Relaxed structures: Sr2CoPtN

One point defect at a time was put into Sr2CoPtN: Co vacancy; Sr vacancy; Sr-on-Pt antisite. The perfect cell has 30 atoms. Its lattice was held, and the atoms relaxed.

Sr2CoPtN (P4/mmm), relaxed in r2SCAN (VASP):
{"group": "P4/mmm", "cell": {"a": 5.356, "c": 3.484}, "sites": [["Co", "1a", 0, 0, 0], ["N", "1b", 0, 0, 0.5], ["Pt", "1c", 0.5, 0.5, 0], ["Sr", "2e", 0, 0.5, 0.5]]}

Sr2CoPtN (P4/mmm), relaxed in PBEsol (Quantum ESPRESSO):
{"group": "P4/mmm", "cell": {"a": 5.286, "c": 3.453}, "sites": [["Co", "1a", 0, 0, 0], ["N", "1b", 0, 0, 0.5], ["Pt", "1c", 0.5, 0.5, 0], ["Sr", "2e", 0, 0.5, 0.5]]}

A neutral Sr vacancy in Sr2CoPtN (P4/mmm), 30-atom cell, relaxed in r2SCAN (VASP):
{"group": "Fmmm", "cell": {"a": 10.713, "b": 10.713, "c": 20.904}, "sites": [["Co", "8d", 0.25, 0, 0.25], ["Co", "16n", 0.241, 0, 0.417], ["N", "8g", 0.244, 0, 0.5], ["N", "16n", 0.2497, 0, 0.3335], ["Pt", "8c", 0, 0.25, 0.25], ["Pt", "16m", 0, 0.2314, 0.4073], ["Sr", "4b", 0, 0, 0.5], ["Sr", "8e", 0.25, 0.25, 0], ["Sr", "8i", 0, 0, 0.1409], ["Sr", "8i", 0, 0, 0.3232], ["Sr", "16j", 0.25, 0.25, 0.1678]]}

A neutral Sr vacancy in Sr2CoPtN (P4/mmm), 30-atom cell, relaxed in PBEsol (Quantum ESPRESSO):
{"group": "Fmmm", "cell": {"a": 10.572, "b": 10.572, "c": 20.718}, "sites": [["Co", "8d", 0.25, 0, 0.25], ["Co", "16n", 0.2393, 0, 0.417], ["N", "8g", 0.2437, 0, 0.5], ["N", "16n", 0.2493, 0, 0.3334], ["Pt", "8c", 0, 0.25, 0.25], ["Pt", "16m", 0, 0.2293, 0.4052], ["Sr", "4b", 0, 0, 0.5], ["Sr", "8e", 0.25, 0.25, 0], ["Sr", "8i", 0, 0, 0.1412], ["Sr", "8i", 0, 0, 0.3222], ["Sr", "16j", 0.25, 0.25, 0.168]]}

A neutral Sr-on-Pt antisite in Sr2CoPtN (P4/mmm), 30-atom cell, relaxed in r2SCAN (VASP):
{"group": "I4/mmm", "cell": {"a": 7.575, "c": 20.904}, "sites": [["Co", "4c", 0, 0.5, 0], ["Co", "8g", 0, 0.5, 0.1666], ["N", "4d", 0, 0.5, 0.25], ["N", "8g", 0, 0.5, 0.0835], ["Pt", "2b", 0, 0, 0.5], ["Pt", "4e", 0, 0, 0.1505], ["Pt", "4e", 0, 0, 0.324], ["Sr", "2a", 0, 0, 0], ["Sr", "8f", 0.25, 0.25, 0.25], ["Sr", "16m", 0.2312, 0.2312, 0.411]]}

A neutral Sr-on-Pt antisite in Sr2CoPtN (P4/mmm), 30-atom cell, relaxed in PBEsol (Quantum ESPRESSO):
{"group": "I4/mmm", "cell": {"a": 7.476, "c": 20.718}, "sites": [["Co", "4c", 0, 0.5, 0], ["Co", "8g", 0, 0.5, 0.1666], ["N", "4d", 0, 0.5, 0.25], ["N", "8g", 0, 0.5, 0.0834], ["Pt", "2b", 0, 0, 0.5], ["Pt", "4e", 0, 0, 0.152], ["Pt", "4e", 0, 0, 0.324], ["Sr", "2a", 0, 0, 0], ["Sr", "8f", 0.25, 0.25, 0.25], ["Sr", "16m", 0.2312, 0.2312, 0.411]]}
